Relaxed structures: Zr3Ti3Ge2Si

Films of Zr3Ti3Ge2Si with (10-10) faces were cut to different thicknesses. Each has the bulk's composition, and bare surfaces. Indices refer to the conventional cell of the ordered crystal (P-62m). The in-plane lattice was held at the bulk's, and all atoms relaxed.

The (10-10) surface of Zr3Ti3Ge2Si (P-62m), 6.1 Å film, relaxed in r2SCAN:
9
Lattice="7.0441 0 0 0 3.7596 0 0 0 17.8945" pbc="T T F"
Zr 1.991 0 6.686
Ge 7.043 1.88 6.953
Ti 4.4 1.88 7.497
Si 3.59 0 8.947
Zr 6.383 0 8.947
Ti 1.901 1.88 8.947
Ti 4.4 1.88 10.397
Ge 7.043 1.88 10.941
Zr 1.991 0 11.209

The (10-10) surface of Zr3Ti3Ge2Si (P-62m), 6.1 Å film, relaxed in PBEsol:
9
Lattice="7.0001 0 0 0 3.7093 0 0 0 17.8945" pbc="T T F"
Zr 2.013 0 6.698
Ge 6.997 1.855 6.963
Ti 4.373 1.855 7.491
Si 3.553 0 8.947
Zr 6.317 0 8.947
Ti 1.864 1.855 8.947
Ti 4.373 1.855 10.403
Ge 6.997 1.855 10.931
Zr 2.013 0 11.197

The (10-10) surface of Zr3Ti3Ge2Si (P-62m), 12.1 Å film, relaxed in r2SCAN:
18
Lattice="7.0441 0 0 0 3.7596 0 0 0 23.9569" pbc="T T F"
Zr 1.974 0 6.668
Ge 7.033 1.88 6.957
Ti 4.389 1.88 7.468
Si 3.56 0 8.92
Zr 6.373 0 8.926
Ti 1.857 1.88 8.934
Ti 4.384 1.88 10.413
Ge 0.012 1.88 10.97
Zr 2.116 0 11.393
Zr 5.638 0 12.564
Ge 3.534 1.88 12.987
Ti 0.862 1.88 13.544
Si 0.038 0 15.037
Zr 2.851 0 15.031
Ti 5.379 1.88 15.023
Ti 0.867 1.88 16.489
Ge 3.511 1.88 17
Zr 5.496 0 17.289

The (10-10) surface of Zr3Ti3Ge2Si (P-62m), 12.1 Å film, relaxed in PBEsol:
18
Lattice="7.0001 0 0 0 3.7093 0 0 0 23.9569" pbc="T T F"
Zr 2.003 0 6.7
Ge 6.995 1.855 6.974
Ti 4.366 1.855 7.482
Si 3.53 0 8.95
Zr 6.323 0 8.935
Ti 1.825 1.855 8.951
Ti 4.36 1.855 10.441
Ge 0.005 1.855 10.969
Zr 2.093 0 11.404
Zr 5.593 0 12.553
Ge 3.506 1.855 12.987
Ti 0.859 1.855 13.515
Si 0.03 0 15.007
Zr 2.823 0 15.022
Ti 5.325 1.855 15.005
Ti 0.866 1.855 16.474
Ge 3.495 1.855 16.983
Zr 5.503 0 17.257

The (10-10) surface of Zr3Ti3Ge2Si (P-62m), 18.2 Å film, relaxed in r2SCAN:
27
Lattice="7.0441 0 0 0 3.7596 0 0 0 30.0192" pbc="T T F"
Zr 1.973 0 6.646
Ge 7.03 1.88 6.935
Ti 4.388 1.88 7.448
Si 3.558 0 8.902
Zr 6.373 0 8.906
Ti 1.852 1.88 8.912
Ti 4.38 1.88 10.397
Ge 0.012 1.88 10.957
Zr 2.113 0 11.372
Zr 5.628 0 12.545
Ge 3.525 1.88 12.982
Ti 0.859 1.88 13.536
Si 0.001 0 15.01
Zr 2.844 0 15.01
Ti 5.345 1.88 15.01
Ti 0.859 1.88 16.483
Ge 3.525 1.88 17.038
Zr 5.628 0 17.474
Zr 2.113 0 18.648
Ge 0.012 1.88 19.063
Ti 4.38 1.88 19.622
Si 3.558 0 21.117
Zr 6.373 0 21.113
Ti 1.852 1.88 21.107
Ti 4.388 1.88 22.571
Ge 7.03 1.88 23.084
Zr 1.973 0 23.373

The (10-10) surface of Zr3Ti3Ge2Si (P-62m), 18.2 Å film, relaxed in PBEsol:
27
Lattice="7.0001 0 0 0 3.7093 0 0 0 30.0192" pbc="T T F"
Zr 2.003 0 6.699
Ge 6.994 1.855 6.975
Ti 4.366 1.855 7.482
Zr 6.324 0 8.937
Si 3.53 0 8.951
Ti 1.822 1.855 8.951
Ti 4.36 1.855 10.441
Ge 0.007 1.855 10.977
Zr 2.093 0 11.4
Zr 5.588 0 12.557
Ge 3.499 1.855 12.995
Ti 0.858 1.855 13.53
Zr 2.826 0 15.01
Si 6.997 0 15.01
Ti 5.291 1.855 15.01
Ti 0.858 1.855 16.49
Ge 3.499 1.855 17.024
Zr 5.588 0 17.462
Zr 2.093 0 18.62
Ge 0.007 1.855 19.042
Ti 4.36 1.855 19.578
Si 3.53 0 21.068
Zr 6.324 0 21.083
Ti 1.822 1.855 21.068
Ti 4.366 1.855 22.538
Ge 6.994 1.855 23.045
Zr 2.003 0 23.32
